Triclinic La8O4Se7S from first principles

La8O4Se7S was modelled from La2OSe2 (P21/c) by replacing 12.5% of the Se by S in an ordered pattern.

VASP relaxed the cell in PBEsol, with PBE PAW potentials (O, S, Se, La), a 520 eV cutoff, Gaussian smearing of 0.02 eV. That geometry also served for the hybrid HSE06 (VASP). A copy was also relaxed with the machine-learned potential MACE-MPA-0.

Computing times, on virtual CPUs of a shared server
Method | k-points | One run
PBEsol (VASP) | 2×3×3 | 5.8 min on 8 CPUs
HSE06 (VASP) | 1×2×2 | 7 min on 8 CPUs
MACE-MPA-0 | n/a | under 1 s on 1 CPU
One run is the wall time to compute the 20-atom cell from scratch, at fixed geometry with those k-points, plus any analysis of its bands, orbitals and charges, which differs between methods.

The formation energy's elemental references include the S8 molecule.

Triclinic, P1 (No. 1), with a = 7.349 Å, b = 7.384 Å, c = 8.808 Å, α = 90.0°, β = 80.1°, γ = 89.9°
O (0.150, 0.415, 0.386), (0.648, 0.086, 0.384), (0.352, 0.917, 0.615), (0.850, 0.584, 0.616)
S (0.472, 0.225, 0.078)
Se (0.973, 0.276, 0.080), (0.061, 0.865, 0.320), (0.562, 0.634, 0.320), (0.439, 0.366, 0.679), (0.939, 0.132, 0.680), (0.027, 0.724, 0.923), (0.527, 0.776, 0.920)
La (0.249, 0.547, 0.140), (0.740, 0.952, 0.138), (0.322, 0.143, 0.421), (0.822, 0.357, 0.425), (0.178, 0.646, 0.577), (0.679, 0.856, 0.575), (0.259, 0.055, 0.863), (0.752, 0.445, 0.862)

Method | Band gap (eV) | Formation energy (eV/atom) | Volume per atom (Å³) | Bulk modulus (GPa)
PBEsol | 2.04 | −2.621 | 23.55 | n/a
HSE06 | 3.03 | n/a | n/a | n/a
MACE-MPA-0 | n/a | −2.652 | 24.40 | 65

In PBEsol the gap is nearly direct; the valence edge is mainly Se p; the conduction edge is mainly La d and La f.

At 0 K, MACE-MPA-0 finds no imaginary vibration at the zone centre.